Relaxed structures: Sr2Hf3O8

In Sr2Hf3O8, one O atom in 16 (site 2 of 3) was replaced by P, S or Se. All runs used one cell of 26 atoms, in which the atoms and the lattice relaxed.

Sr2Hf3O8 (C2/m), relaxed in HSE06:
{"group": "C2/m", "cell": {"a": 11.863, "b": 6.519, "c": 5.457, "beta": 110.65}, "sites": [["Hf", "2a", 0, 0, 0], ["Hf", "4h", 0, 0.2628, 0.5], ["O", "4i", 0.0957, 0, 0.4065], ["O", "4i", 0.1023, 0.5, 0.4534], ["O", "8j", 0.1026, 0.2167, 0.8906], ["Sr", "4i", 0.2198, 0.5, 0.1585]]}

Sr2Hf3O8 (C2/m), relaxed in PBEsol:
{"group": "C2/m", "cell": {"a": 11.775, "b": 6.491, "c": 5.429, "beta": 110.67}, "sites": [["Hf", "2a", 0, 0, 0], ["Hf", "4h", 0, 0.2628, 0.5], ["O", "4i", 0.0969, 0, 0.4076], ["O", "4i", 0.1034, 0.5, 0.4536], ["O", "8j", 0.1038, 0.217, 0.8919], ["Sr", "4i", 0.2204, 0.5, 0.1584]]}

P substituting for O (site 2 of 3) in Sr2Hf3O8 (C2/m), 1 in 16, spin-polarized, relaxed in HSE06:
26
Lattice="0 -6.6302 0 -6.1214 -3.3151 0.0952 4.1304 0 -10.1364" pbc="T T T"
O 2.812 -5.202 -9.662
O 2.812 -1.428 -9.662
Sr 0.411 -6.63 -9.203
O -1.69 -3.315 -7.958
O -1.71 -6.63 -7.664
Hf -2.903 -8.27 -7.547
Hf -2.903 -4.99 -7.547
P 1.209 -3.315 -7.545
O 1.849 -6.63 -7.199
O -2.681 -8.499 -5.49
O -2.681 -4.761 -5.49
Sr -0.618 -3.315 -5.329
Hf 1.948 -6.63 -5.141
O 0.551 -5.247 -4.498
O 0.551 -1.383 -4.498
Sr -1.726 -6.63 -4.181
O -3.725 -3.315 -2.943
O -3.733 -6.63 -2.698
Hf -5.015 -8.206 -2.446
Hf -5.015 -5.054 -2.446
O -0.23 -3.315 -2.405
O -0.234 -6.63 -2.082
Sr -2.272 -3.315 -0.77
O -4.58 -8.512 -0.464
O -4.58 -4.748 -0.464
Hf -6.037 -3.315 0.054

P substituting for O (site 2 of 3) in Sr2Hf3O8 (C2/m), 1 in 16, spin-polarized, relaxed in PBEsol:
26
Lattice="0 -6.5841 0 -5.979 -3.2921 0.087 4.02 0 -10.1934" pbc="T T T"
Hf -1.785 -3.292 -10.093
O 2.776 -5.176 -9.675
O 2.776 -1.408 -9.675
Sr 0.394 -6.584 -9.269
P 1.071 -3.292 -7.996
O -1.638 -3.292 -7.908
O -1.724 -6.584 -7.688
Hf -2.914 -8.215 -7.555
Hf -2.914 -4.954 -7.555
O 1.722 -6.584 -7.189
O -2.599 -8.444 -5.514
O -2.599 -4.725 -5.514
Sr -0.511 -3.292 -5.508
Hf 1.924 -6.584 -5.112
O 0.505 -5.203 -4.515
O 0.505 -1.381 -4.515
Sr -1.681 -6.584 -4.203
O -3.627 -3.292 -2.958
O -3.647 -6.584 -2.748
Hf -4.927 -8.146 -2.46
Hf -4.927 -5.022 -2.46
O -0.27 -3.292 -2.383
O -0.247 -6.584 -2.034
Sr -2.218 -3.292 -0.773
O -4.43 -8.424 -0.501
O -4.43 -4.745 -0.501

P substituting for O (site 2 of 3) in Sr2Hf3O8 (C2/m), 1 in 16, spin-polarized, relaxed in r2SCAN:
26
Lattice="0 -6.6312 0 -6.1171 -3.3156 0.0945 4.1267 0 -10.1168" pbc="T T T"
O 2.808 -5.204 -9.647
O 2.808 -1.427 -9.647
Sr 0.417 -6.631 -9.192
O -1.685 -3.316 -7.933
O -1.698 -6.631 -7.641
Hf -2.902 -8.267 -7.531
Hf -2.902 -4.996 -7.531
P 1.212 -3.316 -7.539
O 1.845 -6.631 -7.188
O -2.686 -8.496 -5.475
O -2.686 -4.766 -5.475
Sr -0.623 -3.316 -5.327
Hf 1.941 -6.631 -5.134
O 0.547 -5.248 -4.492
O 0.547 -1.383 -4.492
Sr -1.721 -6.631 -4.172
O -3.72 -3.316 -2.936
O -3.726 -6.631 -2.683
Hf -5.013 -8.207 -2.441
Hf -5.013 -5.055 -2.441
O -0.236 -3.316 -2.404
O -0.237 -6.631 -2.078
Sr -2.273 -3.316 -0.778
O -4.574 -8.515 -0.461
O -4.574 -4.747 -0.461
Hf -6.032 -3.316 0.057

S substituting for O (site 2 of 3) in Sr2Hf3O8 (C2/m), 1 in 16, relaxed in HSE06:
26
Lattice="0 -6.6104 0 -6.0859 -3.3052 0.0853 4.0879 0 -10.1539" pbc="T T T"
O 2.777 -5.204 -9.66
O 2.777 -1.407 -9.66
Sr 0.386 -6.61 -9.253
O -1.713 -3.305 -7.938
O -1.744 -6.61 -7.692
S 1.234 -3.305 -7.721
Hf -2.941 -8.245 -7.556
Hf -2.941 -4.976 -7.556
O 1.775 -6.61 -7.187
O -2.647 -8.483 -5.513
O -2.647 -4.738 -5.513
Sr -0.529 -3.305 -5.495
Hf 1.966 -6.61 -5.106
O 0.549 -5.22 -4.507
O 0.549 -1.391 -4.507
Sr -1.716 -6.61 -4.19
O -3.709 -3.305 -2.942
O -3.72 -6.61 -2.712
Hf -5.01 -8.176 -2.452
Hf -5.01 -5.045 -2.452
O -0.246 -3.305 -2.367
O -0.244 -6.61 -2.066
Sr -2.289 -3.305 -0.719
O -4.554 -8.477 -0.473
O -4.554 -4.744 -0.473
Hf -5.989 -3.305 0.062

S substituting for O (site 2 of 3) in Sr2Hf3O8 (C2/m), 1 in 16, relaxed in PBEsol:
26
Lattice="0 -6.5821 0 -6.0326 -3.291 0.086 4.0539 0 -10.1" pbc="T T T"
O 2.739 -5.183 -9.614
O 2.739 -1.399 -9.614
Sr 0.402 -6.582 -9.212
O -1.682 -3.291 -7.886
O -1.707 -6.582 -7.654
S 1.217 -3.291 -7.691
Hf -2.913 -8.205 -7.513
Hf -2.913 -4.959 -7.513
O 1.747 -6.582 -7.151
O -2.618 -8.441 -5.475
O -2.618 -4.723 -5.475
Sr -0.528 -3.291 -5.472
Hf 1.946 -6.582 -5.08
O 0.528 -5.197 -4.487
O 0.528 -1.385 -4.487
Sr -1.69 -6.582 -4.168
O -3.665 -3.291 -2.92
O -3.675 -6.582 -2.698
Hf -4.967 -8.141 -2.436
Hf -4.967 -5.024 -2.436
O -0.258 -3.291 -2.346
O -0.254 -6.582 -2.057
Sr -2.276 -3.291 -0.715
O -4.498 -8.441 -0.462
O -4.498 -4.723 -0.462
Hf -5.933 -3.291 0.067

S substituting for O (site 2 of 3) in Sr2Hf3O8 (C2/m), 1 in 16, relaxed in r2SCAN:
26
Lattice="0 -6.6095 0 -6.0827 -3.3047 0.084 4.0838 0 -10.1369" pbc="T T T"
O 2.772 -5.204 -9.647
O 2.772 -1.406 -9.647
Sr 0.391 -6.609 -9.24
O -1.711 -3.305 -7.919
O -1.734 -6.609 -7.675
S 1.233 -3.305 -7.71
Hf -2.94 -8.241 -7.543
Hf -2.94 -4.978 -7.543
O 1.77 -6.609 -7.176
O -2.65 -8.479 -5.501
O -2.65 -4.74 -5.501
Sr -0.537 -3.305 -5.485
Hf 1.961 -6.609 -5.1
O 0.546 -5.22 -4.502
O 0.546 -1.39 -4.502
Sr -1.71 -6.61 -4.183
O -3.704 -3.305 -2.936
O -3.714 -6.61 -2.701
Hf -5.008 -8.174 -2.449
Hf -5.008 -5.045 -2.449
O -0.253 -3.305 -2.371
O -0.249 -6.61 -2.064
Sr -2.289 -3.305 -0.729
O -4.55 -8.477 -0.471
O -4.55 -4.742 -0.471
Hf -5.986 -3.305 0.062

Se substituting for O (site 2 of 3) in Sr2Hf3O8 (C2/m), 1 in 16, relaxed in HSE06:
26
Lattice="0 -6.6258 0 -6.1352 -3.3129 0.0959 4.138 0 -10.1509" pbc="T T T"
O 2.851 -5.209 -9.667
O 2.851 -1.416 -9.667
Sr 0.406 -6.626 -9.234
O -1.729 -3.313 -7.919
O -1.751 -6.626 -7.664
Se 1.154 -3.313 -7.732
Hf -2.929 -8.275 -7.543
Hf -2.929 -4.977 -7.543
O 1.823 -6.626 -7.195
O -2.672 -8.504 -5.491
O -2.672 -4.748 -5.491
Sr -0.579 -3.313 -5.368
Hf 1.973 -6.626 -5.119
O 0.561 -5.243 -4.506
O 0.561 -1.383 -4.506
Sr -1.729 -6.626 -4.18
O -3.736 -3.313 -2.938
O -3.745 -6.626 -2.705
Hf -5.032 -8.197 -2.447
Hf -5.032 -5.054 -2.447
O -0.23 -3.313 -2.409
O -0.227 -6.626 -2.071
Sr -2.287 -3.313 -0.73
O -4.588 -8.493 -0.471
O -4.588 -4.759 -0.471
Hf -6.025 -3.313 0.064

Se substituting for O (site 2 of 3) in Sr2Hf3O8 (C2/m), 1 in 16, relaxed in PBEsol:
26
Lattice="0 -6.5977 0 -6.081 -3.2989 0.0968 4.1039 0 -10.094" pbc="T T T"
O 2.811 -5.189 -9.618
O 2.811 -1.408 -9.618
Sr 0.429 -6.598 -9.194
O -1.696 -3.299 -7.863
Se 1.139 -3.299 -7.697
O -1.711 -6.598 -7.624
Hf -2.899 -8.234 -7.497
Hf -2.899 -4.962 -7.497
O 1.795 -6.598 -7.159
O -2.645 -8.462 -5.45
O -2.645 -4.733 -5.45
Sr -0.579 -3.299 -5.345
Hf 1.951 -6.598 -5.094
O 0.537 -5.221 -4.485
O 0.537 -1.376 -4.485
Sr -1.702 -6.598 -4.157
O -3.692 -3.299 -2.915
O -3.7 -6.598 -2.69
Hf -4.988 -8.162 -2.431
Hf -4.988 -5.033 -2.431
O -0.243 -3.299 -2.388
O -0.237 -6.598 -2.06
Sr -2.274 -3.299 -0.729
O -4.531 -8.458 -0.46
O -4.531 -4.738 -0.46
Hf -5.967 -3.299 0.07

Se substituting for O (site 2 of 3) in Sr2Hf3O8 (C2/m), 1 in 16, relaxed in r2SCAN:
26
Lattice="0 -6.6252 0 -6.1311 -3.3126 0.0932 4.1311 0 -10.133" pbc="T T T"
O 2.841 -5.21 -9.653
O 2.841 -1.415 -9.653
Sr 0.412 -6.625 -9.224
O -1.728 -3.313 -7.901
Se 1.154 -3.313 -7.717
O -1.742 -6.625 -7.649
Hf -2.928 -8.271 -7.53
Hf -2.928 -4.98 -7.53
O 1.816 -6.625 -7.184
O -2.677 -8.5 -5.48
O -2.677 -4.751 -5.48
Sr -0.589 -3.313 -5.36
Hf 1.966 -6.625 -5.113
O 0.555 -5.243 -4.5
O 0.555 -1.382 -4.5
Sr -1.723 -6.625 -4.174
O -3.731 -3.313 -2.932
O -3.739 -6.625 -2.695
Hf -5.03 -8.196 -2.444
Hf -5.03 -5.054 -2.444
O -0.238 -3.313 -2.409
O -0.233 -6.625 -2.068
Sr -2.288 -3.313 -0.743
O -4.583 -8.494 -0.471
O -4.583 -4.757 -0.471
Hf -6.022 -3.313 0.062
